Crystal record: Hf2Zr2NbN5 (R3m)

The starting structure is that of HfN (Fm-3m), with 2/5 of the Hf replaced by Zr and 1/5 of the Hf replaced by Nb in one ordered arrangement.

How was it computed?
The DFT code relaxed the cell in PBE, with the DFT code's soft PAW datasets, plane waves to 420 eV, Gaussian smearing of 0.1 eV. A copy was also relaxed with the machine-learned potential SevenNet-0 and r2SCAN.

Computing times, on virtual CPUs of a shared Intel Xeon (Granite Rapids) server
Method | k-points | One run
PBE | 10×10×10 | 4 min on 1 CPU
r2SCAN | 10×10×10 | 2.1 min on 2 CPUs
SevenNet-0 | n/a | under 1 s on 1 CPU
One run is the wall time to compute the 10-atom cell from scratch, at fixed geometry with those k-points, plus any analysis of its bands, orbitals and charges, which differs between methods.

The density of states is a broadened average over interpolated bands, and can be 20% or more from the value at the Fermi level itself.

Where are the atoms?
{"space_group": "R3m (No. 160, hexagonal axes)", "abc_angstrom": [3.217, 3.217, 39.191], "angles": [90, 90, 120], "sites": [["N", "3a", 0, 0, 0.6999], ["N", "3a", 0, 0, 0.0983], ["N", "3a", 0, 0, 0.4987], ["N", "3a", 0, 0, 0.9016], ["N", "3a", 0, 0, 0.3013], ["Zr", "3a", 0, 0, 0.7982], ["Zr", "3a", 0, 0, 0.1999], ["Nb", "3a", 0, 0, 0.3997], ["Hf", "3a", 0, 0, 0.002], ["Hf", "3a", 0, 0, 0.6004]]}

What does the calculation predict?
Method | Formation energy (eV/atom) | Volume per atom (Å³) | Bulk modulus (GPa) | Density of states at E_F (states/eV per atom)
PBE | −1.554 | 11.71 | n/a | 0.32
SevenNet-0 | −1.601 | 11.82 | 279 | n/a
r2SCAN | −1.761 | 11.61 | n/a | 0.30

It has no band gap in PBE, and the states at the Fermi level are mainly Zr d, Nb d and Hf d.

What is known of its stability?
At 0 K, SevenNet-0 finds it unstable, with imaginary vibration in a supercell of 40 atoms (down to 145i cm⁻¹).